Relaxed structures: Li2TaNbO6

Biaxial strain was applied to Li2TaNbO6 in the (100) plane. Positive strain is tensile. Indices refer to the conventional cell of the ordered crystal (Amm2). The atoms and the rest of the lattice relaxed, so that the only stress is the imposed one.

Li2TaNbO6 (Amm2), +1.5% biaxial strain in the (100) plane, relaxed in PBE (VASP):
{"group": "Amm2", "cell": {"a": 5.633, "b": 6.735, "c": 7.748}, "sites": [["Li", "4c", 0.2488, 0, 0.5017], ["Nb", "2b", 0.5, 0, 0.0802], ["O", "2a", 0, 0, 0.6863], ["O", "2b", 0.5, 0, 0.3112], ["O", "8f", 0.2502, 0.1877, 0.9997], ["Ta", "2a", 0, 0, 0.9202]]}

Li2TaNbO6 (Amm2), +3% biaxial strain in the (100) plane, relaxed in PBE (VASP):
{"group": "Amm2", "cell": {"a": 5.596, "b": 6.834, "c": 7.862}, "sites": [["Li", "4c", 0.2487, 0, 0.5018], ["Nb", "2b", 0.5, 0, 0.0814], ["O", "2a", 0, 0, 0.6877], ["O", "2b", 0.5, 0, 0.3098], ["O", "8f", 0.2501, 0.1851, 0.9996], ["Ta", "2a", 0, 0, 0.919]]}

Li2TaNbO6 (Amm2), +4.5% biaxial strain in the (100) plane, relaxed in PBE (VASP):
{"group": "Amm2", "cell": {"a": 5.562, "b": 6.934, "c": 7.977}, "sites": [["Li", "4c", 0.2485, 0, 0.502], ["Nb", "2b", 0.5, 0, 0.0823], ["O", "2a", 0, 0, 0.6891], ["O", "2b", 0.5, 0, 0.3082], ["O", "8f", 0.2501, 0.1825, 0.9996], ["Ta", "2a", 0, 0, 0.9179]]}

Li2TaNbO6 (Amm2), +4.5% biaxial strain in the (100) plane, other dimensions held, relaxed in PBE (VASP):
{"group": "Amm2", "cell": {"a": 5.674, "b": 6.934, "c": 7.977}, "sites": [["Li", "4c", 0.2476, 0, 0.5029], ["Nb", "2b", 0.5, 0, 0.0788], ["O", "2a", 0, 0, 0.6925], ["O", "2b", 0.5, 0, 0.3042], ["O", "8f", 0.2499, 0.1822, 0.9994], ["Ta", "2a", 0, 0, 0.921]]}
